Relaxed structures: BeHgCdTe3

In BeHgCdTe3, every Te atom was replaced by O, S or Se. Each began in the structure of BeHgCdTe3, and the atoms and the lattice relaxed within its symmetry.

BeHgCdTe3 (Imm2), relaxed in r2SCAN (our DFT code):
{"group": "Imm2", "cell": {"a": 4.368, "b": 4.384, "c": 19.258}, "sites": [["Be", "2b", 0, 0.5, 0.4999], ["Cd", "2b", 0, 0.5, 0.1588], ["Hg", "2b", 0, 0.5, 0.8418], ["Te", "2a", 0, 0, 0.2495], ["Te", "2a", 0, 0, 0.5662], ["Te", "2a", 0, 0, 0.9337]]}

BeHgCdTe3 (Imm2), relaxed in BLYP (VASP):
{"group": "Imm2", "cell": {"a": 4.497, "b": 4.509, "c": 19.911}, "sites": [["Be", "2a", 0, 0, 0.5004], ["Cd", "2a", 0, 0, 0.1582], ["Hg", "2a", 0, 0, 0.8419], ["Te", "2b", 0, 0.5, 0.2485], ["Te", "2b", 0, 0.5, 0.5656], ["Te", "2b", 0, 0.5, 0.9355]]}

BeHgCdO3 (Imm2), unstable to distortion according to a learned potential, relaxed in PBEsol (our DFT code):
{"group": "Imm2", "cell": {"a": 3.085, "b": 3.089, "c": 15.679}, "sites": [["Be", "2a", 0, 0, 0.4983], ["Cd", "2a", 0, 0, 0.8506], ["Hg", "2a", 0, 0, 0.1517], ["O", "2b", 0, 0.5, 0.255], ["O", "2b", 0, 0.5, 0.5466], ["O", "2b", 0, 0.5, 0.9478]]}

BeHgCdO3 (Imm2), unstable to distortion according to a learned potential, relaxed in HSE06 (our DFT code):
{"group": "Imm2", "cell": {"a": 3.125, "b": 3.131, "c": 15.446}, "sites": [["Be", "2a", 0, 0, 0.4984], ["Cd", "2a", 0, 0, 0.8507], ["Hg", "2a", 0, 0, 0.1515], ["O", "2b", 0, 0.5, 0.2546], ["O", "2b", 0, 0.5, 0.5472], ["O", "2b", 0, 0.5, 0.9476]]}

BeHgCdS3 (Imm2), relaxed in HSE06 (our DFT code):
{"group": "Imm2", "cell": {"a": 3.835, "b": 3.845, "c": 17.372}, "sites": [["Be", "2b", 0, 0.5, 0.5002], ["Cd", "2b", 0, 0.5, 0.1559], ["Hg", "2b", 0, 0.5, 0.8442], ["S", "2a", 0, 0, 0.2488], ["S", "2a", 0, 0, 0.5615], ["S", "2a", 0, 0, 0.9393]]}

BeHgCdSe3 (Imm2), relaxed in PBEsol (our DFT code):
{"group": "Imm2", "cell": {"a": 4.005, "b": 4.02, "c": 17.971}, "sites": [["Be", "2b", 0, 0.5, 0.5004], ["Cd", "2b", 0, 0.5, 0.1568], ["Hg", "2b", 0, 0.5, 0.8434], ["Se", "2a", 0, 0, 0.2486], ["Se", "2a", 0, 0, 0.563], ["Se", "2a", 0, 0, 0.9379]]}

BeHgCdSe3 (Imm2), relaxed in BLYP (VASP):
{"group": "Imm2", "cell": {"a": 4.149, "b": 4.16, "c": 18.737}, "sites": [["Be", "2a", 0, 0, 0.5008], ["Cd", "2a", 0, 0, 0.1562], ["Hg", "2a", 0, 0, 0.8433], ["Se", "2b", 0, 0.5, 0.2476], ["Se", "2b", 0, 0.5, 0.5626], ["Se", "2b", 0, 0.5, 0.9394]]}
